Relaxed structures: ScPd2Ga

The amount of Pb in ScPd2Ga was varied, by putting it in place of one Ga atom in cells of 64, 32 and 16 atoms. In each cell the atoms and the lattice relaxed.

ScPd2Ga (Fm-3m), relaxed in r2SCAN (our DFT code):
{"group": "Fm-3m", "cell": {"a": 6.337}, "sites": [["Ga", "4b", 0, 0, 0.5], ["Pd", "8c", 0.25, 0.25, 0.25], ["Sc", "4a", 0, 0, 0]]}

ScPd2Ga (Fm-3m), relaxed in WC (GPAW):
{"group": "Fm-3m", "cell": {"a": 6.309}, "sites": [["Ga", "4b", 0, 0, 0.5], ["Pd", "8c", 0.25, 0.25, 0.25], ["Sc", "4a", 0, 0, 0]]}

ScPd2Ga (Fm-3m), relaxed in r2SCAN+rVV10+SOC (our DFT code):
{"group": "Fm-3m", "cell": {"a": 6.31}, "sites": [["Ga", "4b", 0, 0, 0.5], ["Pd", "8c", 0.25, 0.25, 0.25], ["Sc", "4a", 0, 0, 0]]}

ScPd2Ga (Fm-3m), relaxed in HISS (our DFT code):
{"group": "Fm-3m", "cell": {"a": 6.342}, "sites": [["Ga", "4b", 0, 0, 0.5], ["Pd", "8c", 0.25, 0.25, 0.25], ["Sc", "4a", 0, 0, 0]]}

ScPd2Ga (Fm-3m), relaxed in HSE06 (our DFT code):
{"group": "Fm-3m", "cell": {"a": 6.352}, "sites": [["Ga", "4b", 0, 0, 0.5], ["Pd", "8c", 0.25, 0.25, 0.25], ["Sc", "4a", 0, 0, 0]]}

Pb substituting for Ga in ScPd2Ga (Fm-3m), 6.25% Pb, relaxed in r2SCAN (our DFT code):
{"group": "Im-3m", "cell": {"a": 12.711}, "sites": [["Ga", "6b", 0, 0, 0.5], ["Ga", "24h", 0, 0.2505, 0.2505], ["Pb", "2a", 0, 0, 0], ["Pd", "16f", 0.1306, 0.1306, 0.1306], ["Pd", "48k", 0.1239, 0.3752, 0.3752], ["Sc", "8c", 0.25, 0.25, 0.25], ["Sc", "12d", 0, 0.25, 0.5], ["Sc", "12e", 0, 0, 0.2521]]}

Pb substituting for Ga in ScPd2Ga (Fm-3m), 6.25% Pb, relaxed in PBEsol (our DFT code):
{"group": "Im-3m", "cell": {"a": 12.625}, "sites": [["Ga", "6b", 0, 0, 0.5], ["Ga", "24h", 0, 0.2506, 0.2506], ["Pb", "2a", 0, 0, 0], ["Pd", "16f", 0.1304, 0.1304, 0.1304], ["Pd", "48k", 0.124, 0.3752, 0.3752], ["Sc", "8c", 0.25, 0.25, 0.25], ["Sc", "12d", 0, 0.25, 0.5], ["Sc", "12e", 0, 0, 0.2519]]}

Pb substituting for Ga in ScPd2Ga (Fm-3m), 6.25% Pb, relaxed in HISS (our DFT code):
{"group": "Im-3m", "cell": {"a": 12.722}, "sites": [["Ga", "6b", 0, 0, 0.5], ["Ga", "24h", 0, 0.2504, 0.2504], ["Pb", "2a", 0, 0, 0], ["Pd", "16f", 0.1303, 0.1303, 0.1303], ["Pd", "48k", 0.1238, 0.3753, 0.3753], ["Sc", "8c", 0.25, 0.25, 0.25], ["Sc", "12d", 0, 0.25, 0.5], ["Sc", "12e", 0, 0, 0.2521]]}

Pb substituting for Ga in ScPd2Ga (Fm-3m), 6.25% Pb, relaxed in HSE06 (our DFT code):
{"group": "Im-3m", "cell": {"a": 12.74}, "sites": [["Ga", "6b", 0, 0, 0.5], ["Ga", "24h", 0, 0.2504, 0.2504], ["Pb", "2a", 0, 0, 0], ["Pd", "16f", 0.1304, 0.1304, 0.1304], ["Pd", "48k", 0.1238, 0.3753, 0.3753], ["Sc", "8c", 0.25, 0.25, 0.25], ["Sc", "12d", 0, 0.25, 0.5], ["Sc", "12e", 0, 0, 0.2521]]}

Pb substituting for Ga in ScPd2Ga (Fm-3m), 12.5% Pb, relaxed in r2SCAN (our DFT code):
{"group": "Fm-3m", "cell": {"a": 12.755}, "sites": [["Ga", "4a", 0, 0, 0], ["Ga", "24d", 0, 0.25, 0.25], ["Pb", "4b", 0, 0, 0.5], ["Pd", "32f", 0.1238, 0.1238, 0.1238], ["Pd", "32f", 0.1306, 0.1306, 0.3694], ["Sc", "8c", 0.25, 0.25, 0.25], ["Sc", "24e", 0, 0, 0.2487]]}

Pb substituting for Ga in ScPd2Ga (Fm-3m), 12.5% Pb, relaxed in PBEsol (our DFT code):
{"group": "Fm-3m", "cell": {"a": 12.667}, "sites": [["Ga", "4a", 0, 0, 0], ["Ga", "24d", 0, 0.25, 0.25], ["Pb", "4b", 0, 0, 0.5], ["Pd", "32f", 0.124, 0.124, 0.124], ["Pd", "32f", 0.1304, 0.1304, 0.3696], ["Sc", "8c", 0.25, 0.25, 0.25], ["Sc", "24e", 0, 0, 0.2488]]}

Pb substituting for Ga in ScPd2Ga (Fm-3m), 12.5% Pb, relaxed in HISS (our DFT code):
{"group": "Fm-3m", "cell": {"a": 12.761}, "sites": [["Ga", "4a", 0, 0, 0], ["Ga", "24d", 0, 0.25, 0.25], ["Pb", "4b", 0, 0, 0.5], ["Pd", "32f", 0.1237, 0.1237, 0.1237], ["Pd", "32f", 0.1302, 0.1302, 0.3698], ["Sc", "8c", 0.25, 0.25, 0.25], ["Sc", "24e", 0, 0, 0.2487]]}

Pb substituting for Ga in ScPd2Ga (Fm-3m), 12.5% Pb, relaxed in HSE06 (our DFT code):
{"group": "Fm-3m", "cell": {"a": 12.782}, "sites": [["Ga", "4a", 0, 0, 0], ["Ga", "24d", 0, 0.25, 0.25], ["Pb", "4b", 0, 0, 0.5], ["Pd", "32f", 0.1237, 0.1237, 0.1237], ["Pd", "32f", 0.1303, 0.1303, 0.3697], ["Sc", "8c", 0.25, 0.25, 0.25], ["Sc", "24e", 0, 0, 0.2487]]}

Pb substituting for Ga in ScPd2Ga (Fm-3m), 25% Pb, relaxed in r2SCAN (our DFT code):
{"group": "Pm-3m", "cell": {"a": 6.416}, "sites": [["Ga", "3d", 0, 0, 0.5], ["Pb", "1b", 0.5, 0.5, 0.5], ["Pd", "8g", 0.2411, 0.2411, 0.2411], ["Sc", "1a", 0, 0, 0], ["Sc", "3c", 0, 0.5, 0.5]]}

Pb substituting for Ga in ScPd2Ga (Fm-3m), 25% Pb, relaxed in PBEsol (our DFT code):
{"group": "Pm-3m", "cell": {"a": 6.372}, "sites": [["Ga", "3d", 0, 0, 0.5], ["Pb", "1b", 0.5, 0.5, 0.5], ["Pd", "8g", 0.2412, 0.2412, 0.2412], ["Sc", "1a", 0, 0, 0], ["Sc", "3c", 0, 0.5, 0.5]]}

Pb substituting for Ga in ScPd2Ga (Fm-3m), 25% Pb, relaxed in WC (GPAW):
{"group": "Pm-3m", "cell": {"a": 6.385}, "sites": [["Ga", "3d", 0, 0, 0.5], ["Pb", "1b", 0.5, 0.5, 0.5], ["Pd", "8g", 0.2413, 0.2413, 0.2413], ["Sc", "1a", 0, 0, 0], ["Sc", "3c", 0, 0.5, 0.5]]}

Pb substituting for Ga in ScPd2Ga (Fm-3m), 25% Pb, relaxed in r2SCAN+rVV10+SOC (our DFT code):
{"group": "Pm-3m", "cell": {"a": 6.387}, "sites": [["Ga", "3d", 0, 0, 0.5], ["Pb", "1b", 0.5, 0.5, 0.5], ["Pd", "8g", 0.2412, 0.2412, 0.2412], ["Sc", "1a", 0, 0, 0], ["Sc", "3c", 0, 0.5, 0.5]]}

Pb substituting for Ga in ScPd2Ga (Fm-3m), 25% Pb, relaxed in HISS (our DFT code):
{"group": "Pm-3m", "cell": {"a": 6.415}, "sites": [["Ga", "3d", 0, 0, 0.5], ["Pb", "1b", 0.5, 0.5, 0.5], ["Pd", "8g", 0.2422, 0.2422, 0.2422], ["Sc", "1a", 0, 0, 0], ["Sc", "3c", 0, 0.5, 0.5]]}

Pb substituting for Ga in ScPd2Ga (Fm-3m), 25% Pb, relaxed in HSE06 (our DFT code):
{"group": "Pm-3m", "cell": {"a": 6.426}, "sites": [["Ga", "3d", 0, 0, 0.5], ["Pb", "1b", 0.5, 0.5, 0.5], ["Pd", "8g", 0.2419, 0.2419, 0.2419], ["Sc", "1a", 0, 0, 0], ["Sc", "3c", 0, 0.5, 0.5]]}
